Relaxed structures: Ag3Al5

The amount of Zn in Ag3Al5 was varied, by putting it in place of one Al atom (site 6 of 10) in cells of 48 and 16 atoms. In each cell the atoms and the lattice relaxed.

Ag3Al5 (P3m1), relaxed in r2SCAN+D3(BJ)-ATM:
{"group": "P3m1", "cell": {"a": 2.894, "c": 35.717}, "sites": [["Ag", "1a", 0, 0, 0.2514], ["Ag", "1a", 0, 0, 0.6266], ["Ag", "1b", "1/3", "2/3", 0.061], ["Ag", "1b", "1/3", "2/3", 0.8128], ["Ag", "1c", "2/3", "1/3", 0.1843], ["Ag", "1c", "2/3", "1/3", 0.9369], ["Al", "1a", 0, 0, 0.1233], ["Al", "1a", 0, 0, 0.3748], ["Al", "1a", 0, 0, 0.501], ["Al", "1a", 0, 0, 0.7507], ["Al", "1a", 0, 0, 0.8749], ["Al", "1a", 0, 0, 0.9989], ["Al", "1b", "1/3", "2/3", 0.3129], ["Al", "1b", "1/3", "2/3", 0.5631], ["Al", "1c", "2/3", "1/3", 0.4379], ["Al", "1c", "2/3", "1/3", 0.6894]]}

Ag3Al5 (P3m1), relaxed in HSE12:
{"group": "P3m1", "cell": {"a": 2.921, "c": 36.184}, "sites": [["Ag", "1a", 0, 0, 0.2511], ["Ag", "1a", 0, 0, 0.6274], ["Ag", "1b", "1/3", "2/3", 0.0607], ["Ag", "1b", "1/3", "2/3", 0.8126], ["Ag", "1c", "2/3", "1/3", 0.1839], ["Ag", "1c", "2/3", "1/3", 0.9368], ["Al", "1a", 0, 0, 0.123], ["Al", "1a", 0, 0, 0.3743], ["Al", "1a", 0, 0, 0.5017], ["Al", "1a", 0, 0, 0.7507], ["Al", "1a", 0, 0, 0.8746], ["Al", "1a", 0, 0, 0.9988], ["Al", "1b", "1/3", "2/3", 0.3125], ["Al", "1b", "1/3", "2/3", 0.5638], ["Al", "1c", "2/3", "1/3", 0.4379], ["Al", "1c", "2/3", "1/3", 0.6902]]}

Zn substituting for Al (site 6 of 10) in Ag3Al5 (P3m1), 3.33% Zn, relaxed in r2SCAN (doubtful: differences from other cells or methods may come from unequal k-meshes, smearings or other settings):
{"group": "P31m", "cell": {"a": 5.011, "c": 36.163}, "sites": [["Ag", "1a", 0, 0, 0.2511], ["Ag", "1a", 0, 0, 0.626], ["Ag", "2b", "1/3", "2/3", 0.251], ["Ag", "2b", "1/3", "2/3", 0.6264], ["Ag", "3c", 0, 0.3333, 0.0613], ["Ag", "3c", 0, 0.3334, 0.8133], ["Ag", "3c", 0, 0.6667, 0.9373], ["Ag", "3c", 0, 0.6667, 0.1843], ["Al", "1a", 0, 0, 0.1235], ["Al", "1a", 0, 0, 0.3744], ["Al", "1a", 0, 0, 0.7512], ["Al", "1a", 0, 0, 0.8752], ["Al", "1a", 0, 0, 0.9993], ["Al", "2b", "1/3", "2/3", 0.1235], ["Al", "2b", "1/3", "2/3", 0.3741], ["Al", "2b", "1/3", "2/3", 0.5008], ["Al", "2b", "1/3", "2/3", 0.7512], ["Al", "2b", "1/3", "2/3", 0.8752], ["Al", "2b", "1/3", "2/3", 0.9993], ["Al", "3c", 0, 0.3328, 0.5628], ["Al", "3c", 0, 0.3332, 0.3123], ["Al", "3c", 0, 0.6666, 0.6894], ["Al", "3c", 0, 0.6672, 0.4377], ["Zn", "1a", 0, 0, 0.5012]]}

Zn substituting for Al (site 6 of 10) in Ag3Al5 (P3m1), 3.33% Zn, relaxed in PBEsol (doubtful: differences from other cells or methods may come from unequal k-meshes, smearings or other settings):
{"group": "P31m", "cell": {"a": 5.017, "c": 35.845}, "sites": [["Ag", "1a", 0, 0, 0.2495], ["Ag", "1a", 0, 0, 0.627], ["Ag", "2b", "1/3", "2/3", 0.2494], ["Ag", "2b", "1/3", "2/3", 0.6274], ["Ag", "3c", 0, 0.3333, 0.0611], ["Ag", "3c", 0, 0.3334, 0.8141], ["Ag", "3c", 0, 0.6666, 0.9376], ["Ag", "3c", 0, 0.6668, 0.1833], ["Al", "1a", 0, 0, 0.123], ["Al", "1a", 0, 0, 0.3731], ["Al", "1a", 0, 0, 0.7524], ["Al", "1a", 0, 0, 0.8758], ["Al", "1a", 0, 0, 0.9994], ["Al", "2b", "1/3", "2/3", 0.123], ["Al", "2b", "1/3", "2/3", 0.373], ["Al", "2b", "1/3", "2/3", 0.5014], ["Al", "2b", "1/3", "2/3", 0.7525], ["Al", "2b", "1/3", "2/3", 0.8758], ["Al", "2b", "1/3", "2/3", 0.9994], ["Al", "3c", 0, 0.3326, 0.5642], ["Al", "3c", 0, 0.3335, 0.3102], ["Al", "3c", 0, 0.6666, 0.69], ["Al", "3c", 0, 0.6676, 0.4376], ["Zn", "1a", 0, 0, 0.5019]]}

Zn substituting for Al (site 6 of 10) in Ag3Al5 (P3m1), 3.33% Zn, relaxed in r2SCAN+D3(BJ)-ATM (doubtful: differences from other cells or methods may come from unequal k-meshes, smearings or other settings):
{"group": "P31m", "cell": {"a": 4.988, "c": 36.009}, "sites": [["Ag", "1a", 0, 0, 0.2511], ["Ag", "1a", 0, 0, 0.6259], ["Ag", "2b", "1/3", "2/3", 0.2511], ["Ag", "2b", "1/3", "2/3", 0.6262], ["Ag", "3c", 0, 0.3333, 0.0613], ["Ag", "3c", 0, 0.3334, 0.8132], ["Ag", "3c", 0, 0.6667, 0.9373], ["Ag", "3c", 0, 0.6667, 0.1844], ["Al", "1a", 0, 0, 0.1235], ["Al", "1a", 0, 0, 0.3745], ["Al", "1a", 0, 0, 0.7511], ["Al", "1a", 0, 0, 0.8752], ["Al", "1a", 0, 0, 0.9993], ["Al", "2b", "1/3", "2/3", 0.1235], ["Al", "2b", "1/3", "2/3", 0.3743], ["Al", "2b", "1/3", "2/3", 0.5007], ["Al", "2b", "1/3", "2/3", 0.7511], ["Al", "2b", "1/3", "2/3", 0.8752], ["Al", "2b", "1/3", "2/3", 0.9993], ["Al", "3c", 0, 0.3328, 0.5627], ["Al", "3c", 0, 0.3333, 0.3124], ["Al", "3c", 0, 0.6666, 0.6893], ["Al", "3c", 0, 0.6674, 0.4378], ["Zn", "1a", 0, 0, 0.5012]]}

Zn substituting for Al (site 6 of 10) in Ag3Al5 (P3m1), 3.33% Zn, relaxed in HSE06 (doubtful: differences from other cells or methods may come from unequal k-meshes, smearings or other settings):
{"group": "P31m", "cell": {"a": 5.063, "c": 36.215}, "sites": [["Ag", "1a", 0, 0, 0.2513], ["Ag", "1a", 0, 0, 0.6264], ["Ag", "2b", "1/3", "2/3", 0.2512], ["Ag", "2b", "1/3", "2/3", 0.6269], ["Ag", "3c", 0, 0.3333, 0.0611], ["Ag", "3c", 0, 0.3334, 0.8131], ["Ag", "3c", 0, 0.6666, 0.937], ["Ag", "3c", 0, 0.6669, 0.1842], ["Al", "1a", 0, 0, 0.1234], ["Al", "1a", 0, 0, 0.3741], ["Al", "1a", 0, 0, 0.7512], ["Al", "1a", 0, 0, 0.875], ["Al", "1a", 0, 0, 0.9991], ["Al", "2b", "1/3", "2/3", 0.1234], ["Al", "2b", "1/3", "2/3", 0.3739], ["Al", "2b", "1/3", "2/3", 0.5011], ["Al", "2b", "1/3", "2/3", 0.7513], ["Al", "2b", "1/3", "2/3", 0.875], ["Al", "2b", "1/3", "2/3", 0.9991], ["Al", "3c", 0, 0.3334, 0.3123], ["Al", "3c", 0, 0.3337, 0.5633], ["Al", "3c", 0, 0.6665, 0.4375], ["Al", "3c", 0, 0.6665, 0.6897], ["Zn", "1a", 0, 0, 0.5015]]}

Zn substituting for Al (site 6 of 10) in Ag3Al5 (P3m1), 3.33% Zn, relaxed in HSE12 (doubtful: differences from other cells or methods may come from unequal k-meshes, smearings or other settings):
{"group": "P31m", "cell": {"a": 5.055, "c": 36.231}, "sites": [["Ag", "1a", 0, 0, 0.2514], ["Ag", "1a", 0, 0, 0.6263], ["Ag", "2b", "1/3", "2/3", 0.2513], ["Ag", "2b", "1/3", "2/3", 0.6268], ["Ag", "3c", 0, 0.3333, 0.0611], ["Ag", "3c", 0, 0.3334, 0.813], ["Ag", "3c", 0, 0.6666, 0.9369], ["Ag", "3c", 0, 0.6669, 0.1843], ["Al", "1a", 0, 0, 0.1234], ["Al", "1a", 0, 0, 0.3742], ["Al", "1a", 0, 0, 0.7511], ["Al", "1a", 0, 0, 0.8749], ["Al", "1a", 0, 0, 0.999], ["Al", "2b", "1/3", "2/3", 0.1234], ["Al", "2b", "1/3", "2/3", 0.3739], ["Al", "2b", "1/3", "2/3", 0.5011], ["Al", "2b", "1/3", "2/3", 0.7511], ["Al", "2b", "1/3", "2/3", 0.8749], ["Al", "2b", "1/3", "2/3", 0.999], ["Al", "3c", 0, 0.3334, 0.3125], ["Al", "3c", 0, 0.3339, 0.5633], ["Al", "3c", 0, 0.6663, 0.4375], ["Al", "3c", 0, 0.6665, 0.6897], ["Zn", "1a", 0, 0, 0.5015]]}

Zn substituting for Al (site 6 of 10) in Ag3Al5 (P3m1), 10% Zn, relaxed in r2SCAN:
16
Lattice="2.9045 0 0 -1.4523 2.5154 0 0 0 35.7929" pbc="T T T"
Ag 0 1.677 2.191
Al 0 0 4.426
Ag 1.452 0.838 6.62
Ag 0 0 9.024
Al 0 1.677 11.229
Al 0 0 13.463
Al 1.452 0.838 15.72
Zn 0 0 17.931
Al 0 1.677 20.112
Ag 0 0 22.381
Al 1.452 0.838 24.641
Al 0 0 26.843
Ag 0 1.677 29.074
Al 0 0 31.303
Ag 1.452 0.838 33.526
Al 0 0 35.754

Zn substituting for Al (site 6 of 10) in Ag3Al5 (P3m1), 10% Zn, relaxed in PBEsol:
16
Lattice="2.9022 0 0 -1.4511 2.5134 0 0 0 35.5402" pbc="T T T"
Ag 0 1.676 2.172
Al 0 0 4.381
Ag 1.451 0.838 6.539
Ag 0 0 8.905
Al 0 1.676 11.078
Al 0 0 13.332
Al 1.451 0.838 15.612
Zn 0 0 17.824
Al 0 1.676 20.003
Ag 0 0 22.249
Al 1.451 0.838 24.482
Al 0 0 26.695
Ag 0 1.676 28.902
Al 0 0 31.107
Ag 1.451 0.838 33.304
Al 0 0 35.507

Zn substituting for Al (site 6 of 10) in Ag3Al5 (P3m1), 10% Zn, relaxed in r2SCAN+D3(BJ)-ATM:
16
Lattice="2.8905 0 0 -1.4453 2.5033 0 0 0 35.6646" pbc="T T T"
Ag 0 1.669 2.184
Al 0 0 4.413
Ag 1.445 0.834 6.599
Ag 0 0 8.994
Al 0 1.669 11.191
Al 0 0 13.417
Al 1.445 0.834 15.667
Zn 0 0 17.867
Al 0 1.669 20.038
Ag 0 0 22.298
Al 1.445 0.834 24.55
Al 0 0 26.744
Ag 0 1.669 28.968
Al 0 0 31.189
Ag 1.445 0.834 33.405
Al 0 0 35.626

Zn substituting for Al (site 6 of 10) in Ag3Al5 (P3m1), 10% Zn, relaxed in HSE06:
16
Lattice="2.9168 0 0 -1.4584 2.526 0 0 0 36.3092" pbc="T T T"
Ag 0 1.684 2.206
Al 0 0 4.462
Ag 1.458 0.842 6.667
Ag 0 0 9.102
Al 0 1.684 11.34
Al 0 0 13.596
Al 1.458 0.842 15.896
Zn 0 0 18.202
Al 0 1.684 20.467
Ag 0 0 22.78
Al 1.458 0.842 25.071
Al 0 0 27.268
Ag 0 1.684 29.516
Al 0 0 31.767
Ag 1.458 0.842 34.02
Al 0 0 36.268

Zn substituting for Al (site 6 of 10) in Ag3Al5 (P3m1), 10% Zn, relaxed in HSE12:
16
Lattice="2.9114 0 0 -1.4557 2.5213 0 0 0 36.3627" pbc="T T T"
Ag 0 1.681 2.205
Al 0 0 4.466
Ag 1.456 0.84 6.676
Ag 0 0 9.111
Al 0 1.681 11.355
Al 0 0 13.612
Al 1.456 0.84 15.916
Zn 0 0 18.232
Al 0 1.681 20.506
Ag 0 0 22.822
Al 1.456 0.84 25.115
Al 0 0 27.309
Ag 0 1.681 29.559
Al 0 0 31.812
Ag 1.456 0.84 34.068
Al 0 0 36.319
